Relaxed structures: MnAu6Ag2

Films of MnAu6Ag2 were cut with (001) or (100) faces. Each has the bulk's composition, and bare surfaces. Indices refer to the conventional cell of the ordered crystal (C2/m). The in-plane lattice was held at the bulk's, and all atoms relaxed.

The (001) surface of MnAu6Ag2 (C2/m), 16.4 Å film, spin-polarized, relaxed in r2SCAN:
18
Lattice="4.047 0 0 -2.0235 4.6148 0 0 0 28.4836" pbc="T T F"
Ag 2.024 0.09 6.532
Au 0 1.918 7.348
Au 2.024 3.697 8.212
Au 2.024 0.993 9.212
Mn 0 2.844 10.083
Au 0 0.059 10.975
Au 2.024 1.952 11.908
Au 0 3.776 12.832
Ag 0 0.996 13.793
Ag 2.024 2.846 14.69
Au 2.024 0.067 15.652
Au 0 1.891 16.575
Au 2.024 3.784 17.509
Mn 2.024 0.999 18.401
Au 0 2.85 19.272
Au 0 0.146 20.272
Au 2.024 1.925 21.136
Ag 0 3.753 21.952

The (001) surface of MnAu6Ag2 (C2/m), 16.4 Å film, spin-polarized, relaxed in PBEsol:
18
Lattice="4.0071 0 0 -2.0035 4.5587 0 0 0 28.4836" pbc="T T F"
Ag 2.004 0.086 6.637
Au 0 1.9 7.45
Au 2.004 3.662 8.313
Au 2.004 0.991 9.28
Mn 0 2.823 10.141
Au 0 0.074 11.021
Au 2.004 1.94 11.936
Au 0 3.737 12.848
Ag 0 0.988 13.798
Ag 2.004 2.808 14.686
Au 2.004 0.059 15.636
Au 0 1.856 16.547
Au 2.004 3.722 17.462
Mn 2.004 0.973 18.343
Au 0 2.805 19.204
Au 0 0.134 20.171
Au 2.004 1.896 21.033
Ag 0 3.71 21.846

The (100) surface of MnAu6Ag2 (C2/m), 8.6 Å film, spin-polarized, relaxed in r2SCAN:
18
Lattice="8.7617 0 0 0 4.047 0 0 0 20.2293" pbc="T T F"
Au 0.111 0 6.548
Ag 5.884 0 6.546
Au 2.856 0 6.595
Au 4.394 2.024 7.82
Mn 1.49 2.024 7.876
Au 7.364 2.024 7.85
Au 0.018 0 9.403
Ag 5.89 0 9.385
Au 2.979 0 9.478
Au 1.485 2.024 10.752
Au 4.447 2.024 10.826
Ag 7.336 2.024 10.845
Au 0.071 0 12.41
Mn 2.974 0 12.353
Au 5.862 0 12.379
Au 1.609 2.024 13.634
Au 4.354 2.024 13.682
Ag 7.342 2.024 13.684

The (100) surface of MnAu6Ag2 (C2/m), 8.6 Å film, spin-polarized, relaxed in PBEsol:
18
Lattice="8.6445 0 0 0 4.0071 0 0 0 20.2293" pbc="T T F"
Au 0.11 0 6.598
Au 2.826 0 6.629
Ag 5.801 0 6.583
Mn 1.475 2.004 7.92
Au 4.331 2.004 7.86
Au 7.268 2.004 7.875
Au 0.028 0 9.412
Ag 5.812 0 9.394
Au 2.925 0 9.461
Au 1.48 2.004 10.768
Au 4.377 2.004 10.817
Ag 7.237 2.004 10.836
Mn 2.929 0 12.309
Au 0.074 0 12.37
Au 5.782 0 12.354
Au 1.579 2.004 13.601
Au 4.295 2.004 13.631
Ag 7.248 2.004 13.647
